Relaxed structures: Mn3Fe3Sn2

In Mn3Fe3Sn2, every Sn atom was replaced by Si, Cd or Pb. Each began in the structure of Mn3Fe3Sn2, and the atoms and the lattice relaxed within its symmetry.

Mn3Fe3Sn2 (P-6m2), spin-polarized, relaxed in LDA (VASP):
{"group": "P-6m2", "cell": {"a": 5.342, "c": 4.137}, "sites": [["Fe", "3j", 0.1497, 0.2994, 0], ["Mn", "3k", 0.298, 0.149, 0.5], ["Sn", "1d", "1/3", "2/3", 0.5], ["Sn", "1e", "2/3", "1/3", 0]]}

Mn3Fe3Si2 (P-6m2), spin-polarized, relaxed in LDA (VASP) (doubtful):
{"group": "P-6m2", "cell": {"a": 4.877, "c": 4.015}, "sites": [["Fe", "3j", 0.1675, 0.335, 0], ["Mn", "3k", 0.3336, 0.1668, 0.5], ["Si", "1d", "1/3", "2/3", 0.5], ["Si", "1e", "2/3", "1/3", 0]]}

Mn3Fe3Cd2 (P-6m2), spin-polarized, relaxed in LDA (VASP):
{"group": "P-6m2", "cell": {"a": 5.3, "c": 4.117}, "sites": [["Cd", "1d", "1/3", "2/3", 0.5], ["Cd", "1e", "2/3", "1/3", 0], ["Fe", "3j", 0.1483, 0.2966, 0], ["Mn", "3k", 0.2777, 0.1388, 0.5]]}

Mn3Fe3Pb2 (P-6m2), spin-polarized, relaxed in LDA (VASP):
{"group": "P-6m2", "cell": {"a": 5.507, "c": 4.144}, "sites": [["Fe", "3j", 0.1432, 0.2864, 0], ["Mn", "3k", 0.2858, 0.1429, 0.5], ["Pb", "1d", "1/3", "2/3", 0.5], ["Pb", "1e", "2/3", "1/3", 0]]}

Mn3Fe3Pb2 (P-6m2), held on the lattice of Mn3Fe3Sn2, spin-polarized, relaxed in PBEsol (GPAW):
{"group": "P-6m2", "cell": {"a": 5.393, "c": 4.201}, "sites": [["Fe", "3j", 0.1481, 0.2963, 0], ["Mn", "3k", 0.2964, 0.1482, 0.5], ["Pb", "1d", "1/3", "2/3", 0.5], ["Pb", "1e", "2/3", "1/3", 0]]}

Mn3Fe3Pb2 (P-6m2), held on the lattice of Mn3Fe3Sn2, spin-polarized, relaxed in LDA (VASP):
{"group": "P-6m2", "cell": {"a": 5.342, "c": 4.138}, "sites": [["Fe", "3j", 0.1472, 0.2944, 0], ["Mn", "3k", 0.2934, 0.1467, 0.5], ["Pb", "1d", "1/3", "2/3", 0.5], ["Pb", "1e", "2/3", "1/3", 0]]}
